Relaxed structures: PbGe

A uniaxial stress strained PbGe along [111]. Positive strain is tensile. The atoms and the rest of the lattice relaxed, so that the only stress is the imposed one.

PbGe (F-43m), relaxed in LDA (VASP):
{"group": "F-43m", "cell": {"a": 6.296}, "sites": [["Ge", "4a", 0, 0, 0], ["Pb", "4c", 0.25, 0.25, 0.25]]}

PbGe (F-43m), relaxed in r2SCAN+rVV10 (VASP):
{"group": "F-43m", "cell": {"a": 6.335}, "sites": [["Ge", "4a", 0, 0, 0], ["Pb", "4d", 0.25, 0.25, 0.75]]}

PbGe (F-43m), -1.6% uniaxial strain along [111], relaxed in PBEsol (GPAW):
{"group": "R3m", "cell": {"a": 4.477, "c": 10.752}, "sites": [["Ge", "3a", 0, 0, 0.9989], ["Pb", "3a", 0, 0, 0.2511]]}

PbGe (F-43m), -1.6% uniaxial strain along [111], relaxed in LDA (VASP):
{"group": "R3m", "cell": {"a": 4.468, "c": 10.731}, "sites": [["Ge", "3a", 0, 0, 0.9989], ["Pb", "3a", 0, 0, 0.2511]]}

PbGe (F-43m), -1.6% uniaxial strain along [111], relaxed in r2SCAN+rVV10 (VASP):
{"group": "R3m", "cell": {"a": 4.495, "c": 10.797}, "sites": [["Ge", "3a", 0, 0, 0.9989], ["Pb", "3a", 0, 0, 0.2511]]}

PbGe (F-43m), -0.8% uniaxial strain along [111], relaxed in PBEsol (GPAW):
{"group": "R3m", "cell": {"a": 4.469, "c": 10.84}, "sites": [["Ge", "3a", 0, 0, 0.0006], ["Pb", "3a", 0, 0, 0.7494]]}

PbGe (F-43m), -0.8% uniaxial strain along [111], relaxed in LDA (VASP):
{"group": "R3m", "cell": {"a": 4.46, "c": 10.818}, "sites": [["Ge", "3a", 0, 0, 0.0006], ["Pb", "3a", 0, 0, 0.7494]]}

PbGe (F-43m), -0.8% uniaxial strain along [111], relaxed in r2SCAN+rVV10 (VASP):
{"group": "R3m", "cell": {"a": 4.487, "c": 10.885}, "sites": [["Ge", "3a", 0, 0, 0.9994], ["Pb", "3a", 0, 0, 0.2506]]}

PbGe (F-43m), +0.8% uniaxial strain along [111], relaxed in PBEsol (GPAW):
{"group": "R3m", "cell": {"a": 4.453, "c": 11.015}, "sites": [["Ge", "3a", 0, 0, 0.9995], ["Pb", "3a", 0, 0, 0.7505]]}

PbGe (F-43m), +0.8% uniaxial strain along [111], relaxed in LDA (VASP):
{"group": "R3m", "cell": {"a": 4.444, "c": 10.993}, "sites": [["Ge", "3a", 0, 0, 0.0005], ["Pb", "3a", 0, 0, 0.2495]]}

PbGe (F-43m), +0.8% uniaxial strain along [111], relaxed in r2SCAN+rVV10 (VASP):
{"group": "R3m", "cell": {"a": 4.472, "c": 11.06}, "sites": [["Ge", "3a", 0, 0, 0.0005], ["Pb", "3a", 0, 0, 0.2495]]}

PbGe (F-43m), +1.6% uniaxial strain along [111], relaxed in PBEsol (GPAW):
{"group": "R3m", "cell": {"a": 4.446, "c": 11.102}, "sites": [["Ge", "3a", 0, 0, 0.999], ["Pb", "3a", 0, 0, 0.751]]}

PbGe (F-43m), +1.6% uniaxial strain along [111], relaxed in LDA (VASP):
{"group": "R3m", "cell": {"a": 4.437, "c": 11.08}, "sites": [["Ge", "3a", 0, 0, 0.9989], ["Pb", "3a", 0, 0, 0.7511]]}

PbGe (F-43m), +1.6% uniaxial strain along [111], relaxed in r2SCAN+rVV10 (VASP):
{"group": "R3m", "cell": {"a": 4.464, "c": 11.148}, "sites": [["Ge", "3a", 0, 0, 0.9989], ["Pb", "3a", 0, 0, 0.7511]]}

PbGe (F-43m), +1.6% uniaxial strain along [111], other dimensions held, relaxed in PBEsol (GPAW):
{"group": "R3m", "cell": {"a": 4.461, "c": 11.102}, "sites": [["Ge", "3a", 0, 0, 0.0008], ["Pb", "3a", 0, 0, 0.2492]]}

PbGe (F-43m), +1.6% uniaxial strain along [111], other dimensions held, relaxed in LDA (VASP):
{"group": "R3m", "cell": {"a": 4.452, "c": 11.08}, "sites": [["Ge", "3a", 0, 0, 0.0009], ["Pb", "3a", 0, 0, 0.2491]]}

PbGe (F-43m), +1.6% uniaxial strain along [111], other dimensions held, relaxed in r2SCAN+rVV10 (VASP):
{"group": "R3m", "cell": {"a": 4.48, "c": 11.148}, "sites": [["Ge", "3a", 0, 0, 0.0009], ["Pb", "3a", 0, 0, 0.2491]]}
